Relaxed structures: Mg2Cd2S3Se

In Mg2Cd2S3Se, a fraction x of the Cd atoms was replaced by Zn. Every composition used one cell of 8 atoms with 2 of these sites, and the atoms and the lattice relaxed.

Mg2Cd2S3Se (P4/mmm), relaxed in PBEsol (VASP):
{"group": "P4/mmm", "cell": {"a": 5.372, "c": 5.383}, "sites": [["Cd", "1b", 0, 0, 0.5], ["Cd", "1d", 0.5, 0.5, 0.5], ["Mg", "2f", 0, 0.5, 0], ["S", "1c", 0.5, 0.5, 0], ["S", "2e", 0, 0.5, 0.5], ["Se", "1a", 0, 0, 0]]}

Mg2Cd2S3Se (P4/mmm), relaxed in WC (GPAW):
{"group": "P4/mmm", "cell": {"a": 5.37, "c": 5.379}, "sites": [["Cd", "1b", 0, 0, 0.5], ["Cd", "1d", 0.5, 0.5, 0.5], ["Mg", "2f", 0, 0.5, 0], ["S", "1c", 0.5, 0.5, 0], ["S", "2e", 0, 0.5, 0.5], ["Se", "1a", 0, 0, 0]]}

Mg2Cd2S3Se (P4/mmm), relaxed in rMS-RPBEl (VASP):
{"group": "P4/mmm", "cell": {"a": 5.456, "c": 5.453}, "sites": [["Cd", "1b", 0, 0, 0.5], ["Cd", "1d", 0.5, 0.5, 0.5], ["Mg", "2f", 0, 0.5, 0], ["S", "1c", 0.5, 0.5, 0], ["S", "2e", 0, 0.5, 0.5], ["Se", "1a", 0, 0, 0]]}

Mg2Cd2S3Se (P4/mmm), relaxed in HSE06 (VASP):
{"group": "P4/mmm", "cell": {"a": 5.402, "c": 5.418}, "sites": [["Cd", "1b", 0, 0, 0.5], ["Cd", "1d", 0.5, 0.5, 0.5], ["Mg", "2f", 0, 0.5, 0], ["S", "1c", 0.5, 0.5, 0], ["S", "2e", 0, 0.5, 0.5], ["Se", "1a", 0, 0, 0]]}

Mg2Cd2S3Se (P4/mmm), relaxed in AM05 (SIESTA):
{"group": "P4/mmm", "cell": {"a": 5.406, "c": 5.421}, "sites": [["Cd", "1b", 0, 0, 0.5], ["Cd", "1d", 0.5, 0.5, 0.5], ["Mg", "2f", 0, 0.5, 0], ["S", "1c", 0.5, 0.5, 0], ["S", "2e", 0, 0.5, 0.5], ["Se", "1a", 0, 0, 0]]}

Mg2ZnCdS3Se (P4/mmm), unstable to distortion according to a learned potential, relaxed in WC (GPAW):
{"group": "P4/mmm", "cell": {"a": 5.283, "c": 5.292}, "sites": [["Cd", "1b", 0, 0, 0.5], ["Mg", "2f", 0, 0.5, 0], ["S", "1c", 0.5, 0.5, 0], ["S", "2e", 0, 0.5, 0.5], ["Se", "1a", 0, 0, 0], ["Zn", "1d", 0.5, 0.5, 0.5]]}

Mg2ZnCdS3Se (P4/mmm), unstable to distortion according to a learned potential, relaxed in rMS-RPBEl (VASP):
{"group": "P4/mmm", "cell": {"a": 5.363, "c": 5.36}, "sites": [["Cd", "1b", 0, 0, 0.5], ["Mg", "2f", 0, 0.5, 0], ["S", "1c", 0.5, 0.5, 0], ["S", "2e", 0, 0.5, 0.5], ["Se", "1a", 0, 0, 0], ["Zn", "1d", 0.5, 0.5, 0.5]]}

Mg2ZnCdS3Se (P4/mmm), unstable to distortion according to a learned potential, relaxed in r2SCAN (GPAW):
{"group": "P4/mmm", "cell": {"a": 5.314, "c": 5.332}, "sites": [["Cd", "1b", 0, 0, 0.5], ["Mg", "2f", 0, 0.5, 0], ["S", "1c", 0.5, 0.5, 0], ["S", "2e", 0, 0.5, 0.5], ["Se", "1a", 0, 0, 0], ["Zn", "1d", 0.5, 0.5, 0.5]]}

Mg2ZnCdS3Se (P4/mmm), unstable to distortion according to a learned potential, relaxed in HSE06 (VASP):
{"group": "P4/mmm", "cell": {"a": 5.309, "c": 5.331}, "sites": [["Cd", "1b", 0, 0, 0.5], ["Mg", "2f", 0, 0.5, 0], ["S", "1c", 0.5, 0.5, 0], ["S", "2e", 0, 0.5, 0.5], ["Se", "1a", 0, 0, 0], ["Zn", "1d", 0.5, 0.5, 0.5]]}

Mg2ZnCdS3Se (P4/mmm), unstable to distortion according to a learned potential, relaxed in AM05 (SIESTA):
{"group": "P4/mmm", "cell": {"a": 5.318, "c": 5.339}, "sites": [["Cd", "1b", 0, 0, 0.5], ["Mg", "2f", 0, 0.5, 0], ["S", "1c", 0.5, 0.5, 0], ["S", "2e", 0, 0.5, 0.5], ["Se", "1a", 0, 0, 0], ["Zn", "1d", 0.5, 0.5, 0.5]]}

Mg2Zn2S3Se (P4/mmm), unstable to distortion according to a learned potential, relaxed in PBEsol (VASP):
{"group": "P4/mmm", "cell": {"a": 5.188, "c": 5.142}, "sites": [["Mg", "2f", 0, 0.5, 0], ["S", "1c", 0.5, 0.5, 0], ["S", "2e", 0, 0.5, 0.5], ["Se", "1a", 0, 0, 0], ["Zn", "1b", 0, 0, 0.5], ["Zn", "1d", 0.5, 0.5, 0.5]]}

Mg2Zn2S3Se (P4/mmm), unstable to distortion according to a learned potential, relaxed in rMS-RPBEl (VASP):
{"group": "P4/mmm", "cell": {"a": 5.271, "c": 5.21}, "sites": [["Mg", "2f", 0, 0.5, 0], ["S", "1c", 0.5, 0.5, 0], ["S", "2e", 0, 0.5, 0.5], ["Se", "1a", 0, 0, 0], ["Zn", "1b", 0, 0, 0.5], ["Zn", "1d", 0.5, 0.5, 0.5]]}

Mg2Zn2S3Se (P4/mmm), unstable to distortion according to a learned potential, relaxed in r2SCAN (GPAW):
{"group": "P4/mmm", "cell": {"a": 5.223, "c": 5.173}, "sites": [["Mg", "2f", 0, 0.5, 0], ["S", "1c", 0.5, 0.5, 0], ["S", "2e", 0, 0.5, 0.5], ["Se", "1a", 0, 0, 0], ["Zn", "1b", 0, 0, 0.5], ["Zn", "1d", 0.5, 0.5, 0.5]]}

Mg2Zn2S3Se (P4/mmm), unstable to distortion according to a learned potential, relaxed in HSE06 (VASP):
{"group": "P4/mmm", "cell": {"a": 5.217, "c": 5.174}, "sites": [["Mg", "2f", 0, 0.5, 0], ["S", "1c", 0.5, 0.5, 0], ["S", "2e", 0, 0.5, 0.5], ["Se", "1a", 0, 0, 0], ["Zn", "1b", 0, 0, 0.5], ["Zn", "1d", 0.5, 0.5, 0.5]]}

Mg2Zn2S3Se (P4/mmm), unstable to distortion according to a learned potential, relaxed in AM05 (SIESTA):
{"group": "P4/mmm", "cell": {"a": 5.231, "c": 5.193}, "sites": [["Mg", "2f", 0, 0.5, 0], ["S", "1c", 0.5, 0.5, 0], ["S", "2e", 0, 0.5, 0.5], ["Se", "1a", 0, 0, 0], ["Zn", "1b", 0, 0, 0.5], ["Zn", "1d", 0.5, 0.5, 0.5]]}
